Relaxed structures from a DFT study of interstitial C in InSb (F-43m)

They can include metastable forms and reference structures, such as a clean host or a free molecule. Learned potentials proposed many of the starting structures, and made any amorphous part.

A periodic cell (1 C, 27 In and 27 Sb atoms, charge +2), relaxed in DD-RSH-CAM:
55
Lattice="9.7811 0 -9.7811 0 9.7811 -9.7811 9.7811 9.7811 0" pbc="T T T"
Sb 11.108 11.615 -18.302
Sb 14.653 14.648 -17.963
Sb 17.942 17.944 -17.974
In 12.814 9.957 -16.438
In 9.85 13.075 -15.312
Sb 11.358 8.188 -14.751
Sb 14.582 11.421 -14.783
Sb 17.908 14.671 -14.774
Sb 14.715 17.969 -14.727
Sb 8.034 11.244 -14.354
Sb 11.646 14.895 -14.37
In 16.31 16.288 -13.13
In 9.833 9.637 -12.88
In 6.426 13.036 -12.88
In 13.159 12.979 -12.921
Sb 11.435 4.874 -11.695
Sb 17.825 11.306 -11.724
Sb 14.656 8.088 -11.472
Sb 8.08 8.052 -11.352
Sb 11.442 11.374 -11.37
Sb 8.158 14.657 -11.375
Sb 14.729 14.738 -11.385
Sb 11.493 17.958 -11.383
Sb 4.834 11.316 -11.335
In 9.96 6.506 -9.985
In 16.278 12.869 -10.01
In 13.088 9.722 -9.795
In 9.794 13.012 -9.778
In 3.306 6.542 -9.717
In 6.483 9.7 -9.699
Sb 8.409 4.567 -8.437
Sb 11.409 8.097 -8.191
Sb 8.148 11.378 -8.184
Sb 14.712 11.393 -8.198
Sb 11.425 14.653 -8.183
Sb 4.897 8.111 -8.007
C 9.759 3.17 -7.68
In 6.593 0.048 -6.564
In 6.726 6.273 -6.61
In 13.092 6.548 -6.57
In 9.779 9.743 -6.583
In 6.515 13.007 -6.581
In 13.055 13.013 -6.587
In 9.787 16.286 -6.589
Sb 4.965 4.789 -4.961
Sb 8.18 8.057 -4.983
Sb 11.432 11.36 -4.986
In 3.338 6.564 -3.483
In 6.376 9.632 -3.502
In 9.749 12.985 -3.437
In 13.049 9.779 -3.324
In 9.743 6.617 -3.136
In 9.601 9.718 -0.258
In 3.28 3.41 -0.185
In 6.514 6.52 -0.013

A periodic cell (1 C, 27 In and 27 Sb atoms, charge +1, net moment 1 μB), relaxed in DD-RSH-CAM:
55
Lattice="9.7811 0 -9.7811 0 9.7811 -9.7811 9.7811 9.7811 0" pbc="T T T"
Sb 11.645 11.036 -18.178
Sb 17.971 17.974 -17.867
Sb 14.844 14.917 -17.756
In 9.994 12.898 -16.52
In 6.561 9.847 -16.256
Sb 11.444 14.586 -14.761
Sb 11.346 8.238 -14.737
Sb 14.692 11.385 -14.667
Sb 8.131 11.571 -14.676
Sb 17.946 14.655 -14.651
Sb 14.728 17.982 -14.624
In 13.06 6.695 -13.142
In 9.732 9.881 -13.09
In 9.688 16.07 -13.132
In 13.052 13.021 -13.049
In 16.3 16.266 -13.026
In 6.273 12.903 -12.826
Sb 11.243 5.203 -11.582
Sb 8.082 8.244 -11.474
Sb 11.325 17.687 -11.493
Sb 14.682 8.2 -11.401
Sb 11.401 11.418 -11.42
Sb 17.958 11.396 -11.398
Sb 8.052 14.58 -11.386
Sb 14.687 14.628 -11.412
Sb 4.619 11.04 -11.167
In 9.748 19.388 -9.918
In 6.545 3.25 -9.767
In 13.031 4.166 -9.784
In 16.39 6.636 -9.797
In 9.677 6.691 -9.767
In 13.044 9.829 -9.775
C 3.183 11.809 -9.839
In 9.767 13.022 -9.775
In 13.046 16.245 -9.781
In 6.532 9.649 -9.618
Sb 8.253 4.834 -8.181
Sb 4.976 7.912 -8.065
Sb 11.416 8.196 -8.144
Sb 8.146 11.389 -8.133
Sb 14.69 11.416 -8.136
Sb 11.407 14.63 -8.145
In 3.271 3.251 -6.506
In 3.426 9.639 -6.498
In 9.772 9.77 -6.491
In 6.537 13.005 -6.497
In 9.794 16.26 -6.521
In 6.63 6.318 -6.418
In 13.026 6.642 -6.431
Sb 8.165 8.102 -4.876
Sb 11.411 11.4 -4.878
Sb 4.854 4.841 -4.8
In 12.884 9.615 -3.297
In 6.561 9.773 -3.26
In 0.028 3.233 -3.23

A periodic cell (1 C, 27 In and 27 Sb atoms), relaxed in DD-RSH-CAM:
55
Lattice="9.7811 0 -9.7811 0 9.7811 -9.7811 9.7811 9.7811 0" pbc="T T T"
Sb 11.691 11.108 -18.207
Sb 14.7 14.772 -17.901
Sb 17.936 17.93 -17.864
In 10.061 12.862 -16.468
In 16.289 13.035 -16.305
In 6.594 9.838 -16.23
Sb 11.36 8.242 -14.753
Sb 14.694 11.389 -14.667
Sb 11.447 14.632 -14.728
Sb 14.746 17.937 -14.658
Sb 8.175 11.564 -14.649
Sb 17.953 14.615 -14.647
In 13.087 6.709 -13.172
In 9.76 9.852 -13.064
In 9.75 16.158 -13.067
In 12.993 19.425 -13.061
In 13.059 13.035 -13.049
In 16.323 16.253 -13.031
In 6.351 12.866 -12.775
Sb 11.151 5.335 -11.656
Sb 8.076 8.245 -11.456
Sb 14.686 8.204 -11.398
Sb 11.412 11.43 -11.406
Sb 17.965 11.393 -11.372
Sb 8.089 14.624 -11.376
Sb 14.695 14.637 -11.396
Sb 11.378 17.786 -11.441
Sb 4.627 11.112 -11.134
C 2.751 11.679 -10.3
In 12.844 4.013 -9.961
In 3.279 6.485 -9.759
In 16.33 6.585 -9.769
In 13.057 9.837 -9.761
In 9.764 13.029 -9.758
In 9.754 19.424 -9.83
In 6.559 3.262 -9.748
In 9.64 6.711 -9.716
In 6.511 9.679 -9.632
Sb 8.29 4.802 -8.127
Sb 11.425 8.204 -8.127
Sb 8.149 11.388 -8.115
Sb 14.711 11.418 -8.11
Sb 11.421 14.633 -8.129
Sb 5.004 7.919 -8.038
In 3.29 3.261 -6.483
In 13.06 6.591 -6.483
In 3.408 9.677 -6.532
In 9.788 9.787 -6.464
In 9.784 16.249 -6.503
In 6.639 6.299 -6.397
Sb 8.173 8.106 -4.863
Sb 11.452 11.393 -4.853
Sb 4.9 4.809 -4.751
In 6.568 9.788 -3.252
In 0.066 3.214 -3.193

A periodic cell (1 C, 27 In and 27 Sb atoms, charge +4), relaxed in DD-RSH-CAM:
55
Lattice="9.7811 0 -9.7811 0 9.7811 -9.7811 9.7811 9.7811 0" pbc="T T T"
Sb 11.525 11.387 -17.952
Sb 14.7 14.598 -18.021
Sb 17.903 17.838 -17.894
In 16.204 13.068 -16.218
Sb 11.439 8.099 -14.678
Sb 14.644 11.338 -14.658
Sb 18.017 14.598 -14.733
Sb 8.31 11.529 -14.588
Sb 11.772 14.83 -14.368
Sb 14.376 17.49 -14.439
C 13.467 15.828 -13.527
In 9.812 9.682 -13.069
In 6.844 6.529 -13.041
In 12.903 12.622 -12.907
In 9.779 16.394 -12.942
Sb 14.34 14.862 -11.85
Sb 4.964 11.378 -11.476
Sb 17.928 11.394 -11.538
Sb 11.441 4.846 -11.45
Sb 14.668 8.091 -11.437
Sb 8.2 14.656 -11.409
Sb 8.169 8.227 -11.332
Sb 11.308 18.059 -11.296
Sb 11.254 11.234 -11.232
In 9.85 6.515 -9.889
In 3.18 6.611 -9.77
In 13.091 9.683 -9.79
In 9.643 0.113 -9.661
In 6.501 9.827 -9.72
In 9.711 13.027 -9.701
In 6.799 3.127 -9.644
Sb 4.909 8.123 -8.174
Sb 11.279 8.242 -8.207
Sb 14.625 11.46 -8.219
Sb 11.441 14.637 -8.198
Sb 8.204 5.041 -8.145
Sb 8.061 11.462 -8.073
In 12.99 6.543 -6.896
In 6.859 0.358 -6.77
In 9.812 3.228 -6.705
In 3.281 3.311 -6.509
In 0.081 6.487 -6.536
In 6.496 6.557 -6.478
In 3.28 9.698 -6.516
In 9.706 9.841 -6.497
Sb 11.465 11.381 -4.958
Sb 4.916 4.889 -4.899
Sb 8.18 8.132 -4.89
In 0.088 3.225 -3.309
In 6.536 3.318 -3.26
In 3.269 6.474 -3.279
In 6.49 9.697 -3.283
In 3.172 0.051 -3.174
In 3.303 3.21 -0.105
In 6.521 6.494 -0.058

A periodic cell (1 C, 27 In and 27 Sb atoms, charge -2), relaxed in DD-RSH-CAM:
55
Lattice="9.7811 0 -9.7811 0 9.7811 -9.7811 9.7811 9.7811 0" pbc="T T T"
In 10.092 10.193 -19.083
Sb 15.06 14.934 -18.158
Sb 18.084 18.117 -17.845
Sb 12.587 12.758 -17.609
C 11.074 11.199 -17.422
In 12.537 9.893 -16.382
In 9.723 12.514 -16.281
In 19.477 16.226 -16.265
In 16.09 19.328 -16.231
Sb 14.322 17.555 -14.901
Sb 14.556 11.387 -14.815
Sb 17.842 14.58 -14.671
Sb 11.284 8.112 -14.615
Sb 7.961 11.191 -14.588
Sb 11.138 14.527 -14.627
In 16.302 9.958 -13.057
In 12.989 13.03 -13.112
In 16.151 16.281 -13.129
In 13.058 19.397 -13.129
In 9.644 9.652 -12.902
In 9.835 16.391 -12.922
Sb 11.469 5.013 -11.583
Sb 4.992 11.315 -11.606
Sb 14.72 8.241 -11.454
Sb 11.385 11.348 -11.44
Sb 14.612 14.614 -11.406
Sb 8.197 14.698 -11.398
Sb 8.005 7.981 -11.335
Sb 18.076 11.419 -11.281
Sb 11.392 18.124 -11.222
In 6.557 3.286 -9.771
In 9.784 6.404 -9.765
In 3.255 6.538 -9.784
In 13.023 9.755 -9.768
In 9.799 13.004 -9.786
In 6.437 9.742 -9.737
Sb 11.4 8.075 -8.159
Sb 8.162 11.348 -8.173
Sb 4.721 8.243 -8.057
Sb 14.696 11.368 -8.149
Sb 11.396 14.666 -8.142
Sb 8.243 4.757 -8.034
In 12.68 5.84 -6.944
In 6.449 13.023 -6.656
In 6.552 6.571 -6.559
In 9.782 9.724 -6.506
In 13.043 13.004 -6.539
Sb 4.917 4.901 -4.953
Sb 11.425 11.373 -4.89
Sb 8.137 8.175 -4.817
In 3.344 6.628 -3.369
In 0.02 3.26 -3.26
In 6.578 3.31 -3.3
In 3.722 3.613 -0.501
In 6.832 6.854 -0.117

A periodic cell (1 C, 27 In and 27 Sb atoms, charge -4), relaxed in DD-RSH-CAM:
55
Lattice="9.7811 0 -9.7811 0 9.7811 -9.7811 9.7811 9.7811 0" pbc="T T T"
In 10.032 10.255 -19.221
Sb 15.038 14.967 -18.087
Sb 18.121 18.142 -17.811
Sb 12.382 12.796 -17.571
C 10.929 11.209 -17.466
In 12.192 9.63 -16.623
In 9.555 12.453 -16.317
In 19.506 16.244 -16.193
In 16.103 19.353 -16.215
Sb 14.139 11.614 -15.354
Sb 14.373 17.562 -14.845
Sb 17.891 14.539 -14.617
Sb 10.988 14.551 -14.634
Sb 11.306 8.082 -14.482
Sb 7.927 11.184 -14.484
In 16.009 10.188 -13.415
In 12.95 13.103 -13.208
In 16.196 16.248 -13.081
In 13.067 19.407 -13.087
In 9.677 9.668 -12.838
Sb 5.133 11.218 -11.587
Sb 11.61 4.835 -11.479
Sb 14.795 8.326 -11.521
Sb 17.967 11.285 -11.397
Sb 11.457 11.39 -11.43
Sb 14.617 14.588 -11.4
Sb 8.122 7.91 -11.298
Sb 8.216 14.729 -11.34
Sb 11.411 18.104 -11.193
In 3.914 13.236 -10.153
In 16.584 6.899 -9.86
In 6.638 3.271 -9.806
In 9.893 6.289 -9.777
In 13.084 9.741 -9.778
In 9.872 13.035 -9.758
In 3.385 6.617 -9.711
In 6.535 9.627 -9.705
Sb 11.428 8.071 -8.176
Sb 8.246 11.333 -8.179
Sb 14.723 11.402 -8.141
Sb 11.449 14.731 -8.106
Sb 8.316 4.74 -8.04
Sb 4.772 8.364 -7.93
In 12.664 5.895 -6.835
In 6.576 6.549 -6.682
In 6.545 13.038 -6.68
In 3.287 3.246 -6.5
In 9.786 9.653 -6.478
Sb 4.95 4.952 -4.945
Sb 11.442 11.348 -4.89
Sb 8.036 8.211 -4.823
In 6.564 3.381 -3.258
In 3.381 6.574 -3.253
In 0.05 3.183 -3.177
In 9.774 6.692 -3.149

A periodic cell (1 C, 27 In and 27 Sb atoms, charge -3, net moment 1 μB), relaxed in DD-RSH-CAM:
55
Lattice="9.7811 0 -9.7811 0 9.7811 -9.7811 9.7811 9.7811 0" pbc="T T T"
In 10.085 10.241 -19.183
Sb 15.058 14.98 -18.131
Sb 18.125 18.172 -17.808
Sb 12.506 12.799 -17.528
C 11.034 11.198 -17.447
In 12.391 9.733 -16.481
In 9.624 12.468 -16.315
In 19.506 16.25 -16.234
In 16.098 19.373 -16.22
Sb 14.324 11.568 -15.161
Sb 14.361 17.577 -14.871
Sb 11.032 14.565 -14.676
Sb 17.892 14.582 -14.635
Sb 11.304 8.081 -14.519
Sb 7.944 11.205 -14.52
In 16.101 10.108 -13.294
In 12.921 13.089 -13.196
In 16.169 16.263 -13.104
In 13.041 19.398 -13.109
In 9.648 9.656 -12.868
In 9.786 16.398 -12.913
Sb 5.064 11.243 -11.592
Sb 11.556 4.882 -11.494
Sb 14.764 8.296 -11.497
Sb 11.419 11.371 -11.451
Sb 18.009 11.335 -11.359
Sb 14.606 14.573 -11.432
Sb 8.061 7.934 -11.308
Sb 8.189 14.711 -11.328
Sb 11.388 18.094 -11.218
In 16.617 6.93 -9.862
In 6.601 3.275 -9.801
In 9.835 6.321 -9.773
In 3.312 6.543 -9.782
In 13.053 9.75 -9.789
In 9.833 12.995 -9.767
In 6.486 9.673 -9.709
Sb 11.403 8.077 -8.191
Sb 8.216 11.316 -8.163
Sb 14.702 11.392 -8.157
Sb 11.418 14.691 -8.131
Sb 8.267 4.743 -8.036
Sb 4.746 8.244 -8.017
In 12.699 5.923 -6.88
In 6.553 13.076 -6.693
In 6.569 6.548 -6.589
In 9.79 9.657 -6.475
In 13.053 13.013 -6.523
Sb 4.92 4.92 -4.934
Sb 11.428 11.358 -4.894
Sb 8.078 8.192 -4.796
In 6.558 3.356 -3.256
In 3.358 6.574 -3.269
In 0.037 3.217 -3.21
In 3.851 3.505 -0.398

A periodic cell (1 C, 27 In and 27 Sb atoms, charge -1, net moment 1 μB), relaxed in DD-RSH-CAM:
55
Lattice="9.7811 0 -9.7811 0 9.7811 -9.7811 9.7811 9.7811 0" pbc="T T T"
In 13.07 13.023 -19.498
Sb 11.322 11.428 -17.955
Sb 17.924 17.931 -17.927
Sb 14.675 14.67 -17.831
In 13.025 9.832 -16.365
In 16.098 19.277 -16.2
In 15.582 13.942 -15.213
Sb 18.405 14.382 -15.089
Sb 11.267 14.616 -14.753
Sb 11.459 8.149 -14.707
Sb 8.021 11.304 -14.742
Sb 14.511 11.418 -14.555
Sb 14.64 17.421 -14.41
C 15.22 15.441 -13.533
In 7.491 6.346 -13.207
In 9.756 9.769 -13.123
In 6.488 12.979 -13.05
In 16.28 9.791 -13.047
In 12.649 12.853 -12.995
In 13.116 19.374 -12.98
Sb 14.333 14.714 -11.733
Sb 17.88 11.549 -11.519
Sb 11.483 4.883 -11.405
Sb 14.693 8.144 -11.379
Sb 4.882 11.358 -11.377
Sb 8.114 14.62 -11.416
Sb 11.216 17.982 -11.444
Sb 8.205 8.232 -11.349
Sb 11.207 11.273 -11.261
In 16.115 13.22 -10.022
In 13.016 16.445 -9.92
In 9.849 6.539 -9.781
In 19.401 9.883 -9.819
In 13.1 9.824 -9.737
In 6.529 16.259 -9.746
In 6.633 9.938 -9.639
In 9.624 12.98 -9.649
Sb 8.065 4.915 -8.286
Sb 11.572 14.603 -8.335
Sb 4.889 8.203 -8.212
Sb 14.832 11.42 -8.186
Sb 11.363 8.26 -8.145
Sb 7.885 11.727 -7.843
In 0.252 6.566 -6.779
In 9.587 3.233 -6.588
In 6.495 6.537 -6.573
In 12.899 6.549 -6.591
In 9.664 9.931 -6.613
In 13.113 12.974 -6.582
Sb 8.113 8.199 -4.952
Sb 4.905 4.87 -4.926
Sb 11.585 11.232 -4.941
In 0.239 3.135 -3.307
In 3.313 6.522 -3.276
In 9.683 6.486 -3.323

A periodic cell (1 C, 27 In and 27 Sb atoms, charge +3, net moment 1 μB), relaxed in DD-RSH-CAM:
55
Lattice="9.7811 0 -9.7811 0 9.7811 -9.7811 9.7811 9.7811 0" pbc="T T T"
Sb 14.689 14.651 -18.031
Sb 11.472 11.424 -17.906
Sb 17.905 17.846 -17.91
In 9.875 13.054 -16.268
In 16.208 13.091 -16.261
Sb 11.43 8.104 -14.693
Sb 14.666 11.34 -14.694
Sb 18.014 14.614 -14.743
Sb 8.218 11.427 -14.623
Sb 11.799 14.899 -14.455
Sb 14.431 17.573 -14.462
C 13.531 15.871 -13.521
In 6.845 6.559 -13.052
In 9.803 9.697 -13.069
In 12.93 12.706 -12.995
Sb 14.402 14.872 -11.852
Sb 17.915 11.401 -11.512
Sb 8.199 14.646 -11.459
Sb 11.444 4.855 -11.444
Sb 14.677 8.098 -11.442
Sb 4.929 11.386 -11.443
Sb 8.191 8.222 -11.32
Sb 11.285 11.301 -11.316
Sb 11.29 18.048 -11.311
In 9.829 6.483 -9.856
In 3.189 6.622 -9.795
In 13.069 9.726 -9.843
In 3.278 13.001 -9.838
In 6.505 9.825 -9.727
In 9.725 13.042 -9.74
In 9.657 0.119 -9.648
In 6.809 3.045 -9.522
Sb 11.289 8.262 -8.254
Sb 4.919 8.114 -8.172
Sb 14.621 11.368 -8.15
Sb 11.462 14.631 -8.216
Sb 8.244 4.968 -8.088
Sb 8.077 11.475 -8.099
In 12.989 6.601 -6.868
In 6.641 0.084 -6.565
In 9.861 16.265 -6.568
In 3.279 3.285 -6.514
In 6.507 6.519 -6.494
In 3.27 9.709 -6.544
In 9.718 9.839 -6.523
Sb 4.913 4.87 -4.895
Sb 8.176 8.134 -4.915
Sb 11.44 11.388 -4.941
In 0.063 3.244 -3.294
In 6.53 3.263 -3.27
In 3.27 6.488 -3.288
In 6.5 9.706 -3.292
In 3.164 0.049 -3.167
In 9.793 6.602 -3.203
In 6.552 6.489 -0.077

A periodic cell (1 C, 27 In and 27 Sb atoms, net moment 2 μB), relaxed in DD-RSH-CAM:
55
Lattice="9.7811 0 -9.7811 0 9.7811 -9.7811 9.7811 9.7811 0" pbc="T T T"
Sb 14.754 14.494 -17.978
Sb 11.405 11.327 -17.941
Sb 17.942 17.879 -17.928
In 9.772 12.973 -16.338
In 13.246 15.87 -16.085
Sb 11.424 8.095 -14.656
Sb 14.68 11.341 -14.661
Sb 17.881 14.634 -14.736
C 14.604 16.859 -14.675
Sb 8.216 11.405 -14.602
Sb 11.354 14.481 -14.592
In 16.075 16.185 -13.254
In 9.751 9.651 -12.998
In 13.005 12.869 -12.966
In 6.546 13.041 -13.016
In 19.466 13.111 -13.02
In 9.795 16.247 -13.036
Sb 8.036 7.966 -11.524
Sb 11.394 4.873 -11.388
Sb 14.687 8.097 -11.391
Sb 17.94 11.372 -11.409
Sb 8.202 14.622 -11.365
Sb 14.614 14.615 -11.448
Sb 11.442 17.884 -11.431
Sb 11.408 11.225 -11.333
Sb 4.956 11.416 -11.341
In 16.33 13.094 -9.864
In 6.558 9.654 -9.814
In 9.805 12.931 -9.758
In 3.225 12.987 -9.78
In 6.531 16.245 -9.772
In 13.057 16.256 -9.772
In 9.786 19.481 -9.804
In 9.826 6.566 -9.736
In 13.079 9.652 -9.663
Sb 14.676 11.509 -8.258
Sb 8.178 4.87 -8.168
Sb 8.225 11.228 -8.158
Sb 11.4 14.634 -8.164
Sb 4.904 8.095 -8.141
Sb 11.613 7.946 -7.948
In 6.697 0.241 -6.708
In 6.594 12.868 -6.555
In 3.269 3.253 -6.517
In 6.545 6.468 -6.514
In 3.268 9.723 -6.513
In 9.896 9.652 -6.49
In 9.797 16.257 -6.506
Sb 14.217 9.042 -5.357
Sb 4.907 4.857 -4.877
Sb 8.171 8.097 -4.879
Sb 11.288 11.526 -4.899
In 3.272 6.468 -3.236
In 6.536 9.725 -3.248
In 3.08 0.271 -3.111

A periodic cell (27 In and 27 Sb atoms), relaxed in DD-RSH-CAM:
54
Lattice="9.7811 0 -9.7811 0 9.7811 -9.7811 9.7811 9.7811 0" pbc="T T T"
Sb 11.418 11.421 -17.953
Sb 14.672 14.676 -17.959
Sb 17.943 17.944 -17.954
Sb 11.411 8.151 -14.687
Sb 8.152 11.424 -14.693
Sb 14.665 11.418 -14.692
Sb 11.405 14.676 -14.694
Sb 17.919 14.675 -14.702
Sb 14.677 17.945 -14.696
In 9.758 9.771 -13.066
In 13.021 13.032 -13.059
In 16.282 16.291 -13.065
Sb 11.408 4.899 -11.439
Sb 8.134 8.138 -11.433
Sb 14.677 8.161 -11.425
Sb 4.888 11.413 -11.433
Sb 11.389 11.399 -11.434
Sb 17.941 11.429 -11.429
Sb 8.144 14.679 -11.429
Sb 14.651 14.665 -11.432
Sb 11.42 17.94 -11.429
In 9.777 6.517 -9.801
In 6.508 9.771 -9.804
In 13.028 9.781 -9.802
In 9.772 13.04 -9.803
In 16.291 13.044 -9.801
In 13.035 16.299 -9.789
Sb 8.141 4.892 -8.171
Sb 11.408 8.141 -8.173
Sb 4.882 8.151 -8.162
Sb 8.134 11.41 -8.181
Sb 14.662 11.413 -8.174
Sb 11.402 14.663 -8.166
In 9.782 9.793 -6.559
In 16.307 9.792 -6.555
In 6.511 13.044 -6.552
In 9.78 3.264 -6.549
In 6.527 6.529 -6.533
In 13.052 6.538 -6.514
In 3.253 9.787 -6.536
In 13.046 13.046 -6.532
In 9.779 16.308 -6.538
Sb 4.893 4.896 -4.905
Sb 8.155 8.169 -4.911
Sb 11.407 11.415 -4.912
In 6.52 3.267 -3.276
In 3.273 6.529 -3.27
In 9.775 6.53 -3.277
In 6.526 9.797 -3.275
In 13.041 9.788 -3.284
In 9.78 13.056 -3.293
In 0.013 0.014 -0.023
In 3.259 3.275 -0.021
In 6.518 6.527 -0.016

A periodic cell (1 C, 27 In and 27 Sb atoms, charge +2), relaxed in HSE06:
55
Lattice="9.7811 0 -9.7811 0 9.7811 -9.7811 9.7811 9.7811 0" pbc="T T T"
Sb 11.117 11.612 -18.298
Sb 14.65 14.652 -17.963
Sb 17.937 17.944 -17.977
In 12.829 9.942 -16.418
In 9.846 13.072 -15.324
Sb 14.591 11.426 -14.773
Sb 17.909 14.67 -14.77
Sb 11.353 8.178 -14.743
Sb 14.713 17.964 -14.718
Sb 8.04 11.251 -14.362
Sb 11.634 14.88 -14.379
In 16.312 16.286 -13.124
In 9.832 9.646 -12.886
In 6.435 13.036 -12.885
In 13.151 12.981 -12.922
Sb 11.43 4.872 -11.682
Sb 17.835 11.311 -11.711
Sb 14.656 8.089 -11.475
Sb 8.088 8.056 -11.36
Sb 11.44 11.374 -11.368
Sb 8.158 14.657 -11.374
Sb 14.727 14.729 -11.39
Sb 11.483 17.958 -11.387
Sb 4.836 11.323 -11.346
In 9.96 6.513 -9.986
In 16.274 12.868 -10.012
In 13.087 9.722 -9.799
In 9.793 13.013 -9.776
In 3.298 6.535 -9.73
In 6.488 9.708 -9.71
Sb 8.401 4.572 -8.437
Sb 11.413 8.097 -8.191
Sb 8.147 11.379 -8.183
Sb 14.713 11.387 -8.2
Sb 11.425 14.652 -8.181
Sb 4.896 8.109 -8.039
C 9.762 3.175 -7.693
In 6.588 0.041 -6.559
In 6.714 6.288 -6.592
In 13.09 6.547 -6.563
In 9.781 9.745 -6.585
In 6.515 13.013 -6.583
In 13.056 13.009 -6.588
In 9.783 16.285 -6.591
Sb 4.957 4.785 -4.954
Sb 8.187 8.064 -4.974
Sb 11.43 11.361 -4.985
In 3.334 6.559 -3.473
In 6.386 9.64 -3.489
In 9.751 12.987 -3.436
In 13.046 9.779 -3.322
In 9.748 6.609 -3.138
In 9.605 9.718 -0.252
In 3.287 3.411 -0.19
In 6.512 6.519 -0.017

A periodic cell (1 C, 27 In and 27 Sb atoms, charge +1, atomic moments summing to 0.5 μB), relaxed in HSE06:
55
Lattice="9.7811 0 -9.7811 0 9.7811 -9.7811 9.7811 9.7811 0" pbc="T T T"
Sb 11.647 11.047 -18.176
Sb 17.968 17.971 -17.872
Sb 14.837 14.924 -17.763
In 9.983 12.918 -16.509
In 6.556 9.843 -16.261
Sb 11.351 8.227 -14.725
Sb 14.692 11.382 -14.67
Sb 8.136 11.548 -14.677
Sb 11.444 14.593 -14.75
Sb 17.944 14.663 -14.655
Sb 14.723 17.977 -14.629
In 13.061 6.685 -13.138
In 9.74 9.872 -13.084
In 9.696 16.086 -13.123
In 13.053 13.018 -13.048
In 16.298 16.27 -13.027
In 6.293 12.921 -12.836
Sb 11.243 5.202 -11.581
Sb 8.095 8.231 -11.469
Sb 11.335 17.699 -11.482
Sb 14.679 8.198 -11.404
Sb 11.403 11.419 -11.418
Sb 17.959 11.389 -11.406
Sb 8.063 14.59 -11.38
Sb 14.688 14.626 -11.415
Sb 4.628 11.05 -11.166
In 9.75 19.391 -9.913
In 6.544 3.242 -9.774
In 13.03 4.17 -9.786
In 16.385 6.638 -9.796
In 9.682 6.682 -9.764
In 13.046 9.827 -9.776
C 3.197 11.819 -9.829
In 9.766 13.017 -9.773
In 13.045 16.234 -9.779
In 6.537 9.642 -9.627
Sb 8.239 4.834 -8.182
Sb 4.966 7.923 -8.075
Sb 11.415 8.197 -8.146
Sb 8.143 11.385 -8.131
Sb 14.688 11.419 -8.136
Sb 11.403 14.626 -8.141
In 3.264 3.243 -6.505
In 3.416 9.637 -6.496
In 9.769 9.766 -6.49
In 6.536 13.01 -6.499
In 9.795 16.265 -6.521
In 6.618 6.328 -6.427
In 13.023 6.641 -6.435
Sb 8.162 8.096 -4.879
Sb 11.408 11.393 -4.874
Sb 4.854 4.838 -4.81
In 12.894 9.616 -3.292
In 6.559 9.768 -3.264
In 0.021 3.236 -3.238

A periodic cell (1 C, 27 In and 27 Sb atoms), relaxed in HSE06:
55
Lattice="9.7811 0 -9.7811 0 9.7811 -9.7811 9.7811 9.7811 0" pbc="T T T"
Sb 11.682 11.105 -18.2
Sb 14.703 14.778 -17.9
Sb 17.936 17.928 -17.872
In 10.044 12.881 -16.46
In 16.289 13.034 -16.305
In 6.585 9.826 -16.238
Sb 11.37 8.237 -14.748
Sb 14.696 11.387 -14.668
Sb 11.452 14.635 -14.72
Sb 17.947 14.625 -14.653
Sb 14.736 17.933 -14.659
Sb 8.173 11.534 -14.65
In 13.081 6.704 -13.162
In 9.767 9.843 -13.057
In 9.754 16.164 -13.063
In 12.991 19.425 -13.059
In 13.063 13.033 -13.046
In 16.322 16.259 -13.031
In 6.359 12.886 -12.791
Sb 11.166 5.314 -11.641
Sb 8.077 8.24 -11.447
Sb 14.686 8.205 -11.4
Sb 11.413 11.43 -11.404
Sb 17.97 11.39 -11.377
Sb 8.097 14.629 -11.371
Sb 14.699 14.637 -11.397
Sb 11.383 17.787 -11.437
Sb 4.634 11.11 -11.144
C 2.768 11.675 -10.283
In 12.856 4.009 -9.951
In 6.562 3.259 -9.752
In 16.327 6.587 -9.772
In 13.055 9.834 -9.762
In 9.765 13.026 -9.754
In 13.059 16.258 -9.758
In 9.757 19.423 -9.831
In 9.649 6.707 -9.724
In 6.51 9.681 -9.636
Sb 8.276 4.817 -8.134
Sb 11.421 8.203 -8.128
Sb 8.148 11.386 -8.114
Sb 14.71 11.418 -8.114
Sb 11.419 14.631 -8.124
Sb 4.995 7.932 -8.048
In 3.287 3.255 -6.481
In 13.059 6.59 -6.487
In 3.405 9.679 -6.532
In 9.787 9.787 -6.465
In 9.785 16.255 -6.505
In 6.631 6.318 -6.405
Sb 8.175 8.107 -4.861
Sb 4.895 4.822 -4.764
Sb 11.446 11.39 -4.848
In 6.568 9.788 -3.252
In 0.058 3.221 -3.2

A periodic cell (1 C, 27 In and 27 Sb atoms, charge +4), relaxed in HSE06:
55
Lattice="9.7811 0 -9.7811 0 9.7811 -9.7811 9.7811 9.7811 0" pbc="T T T"
Sb 11.533 11.383 -17.961
Sb 14.71 14.603 -18.005
Sb 17.928 17.843 -17.917
In 16.238 13.045 -16.246
Sb 11.441 8.099 -14.681
Sb 14.657 11.346 -14.669
Sb 17.998 14.609 -14.731
Sb 8.283 11.497 -14.582
Sb 11.761 14.864 -14.366
Sb 14.34 17.499 -14.409
C 13.413 15.865 -13.485
In 9.828 9.683 -13.06
In 6.812 6.531 -13.041
In 12.926 12.662 -12.938
Sb 14.324 14.902 -11.844
Sb 11.442 4.846 -11.453
Sb 4.961 11.388 -11.46
Sb 17.94 11.389 -11.536
Sb 14.672 8.091 -11.433
Sb 8.195 14.651 -11.398
Sb 8.176 8.214 -11.349
Sb 11.288 11.261 -11.267
Sb 11.316 18.052 -11.307
In 9.857 6.519 -9.891
In 13.078 9.683 -9.803
In 9.674 0.101 -9.683
In 3.164 6.624 -9.743
In 6.513 9.816 -9.739
In 9.731 13.021 -9.715
In 6.84 3.055 -9.586
Sb 8.202 5.036 -8.154
Sb 4.916 8.135 -8.174
Sb 11.3 8.223 -8.206
Sb 14.623 11.436 -8.203
Sb 11.43 14.637 -8.187
Sb 8.089 11.44 -8.096
In 13 6.535 -6.871
In 6.873 0.341 -6.791
In 9.732 3.144 -6.753
In 3.282 3.314 -6.508
In 0.071 6.487 -6.527
In 6.494 6.556 -6.478
In 3.284 9.702 -6.511
In 9.725 9.825 -6.503
Sb 11.45 11.395 -4.958
Sb 4.916 4.89 -4.897
Sb 8.173 8.143 -4.893
In 0.075 3.243 -3.313
In 6.531 3.32 -3.255
In 3.272 6.478 -3.276
In 6.484 9.704 -3.278
In 3.16 0.083 -3.165
In 9.752 6.621 -3.148
In 3.31 3.232 -0.095
In 6.521 6.495 -0.049
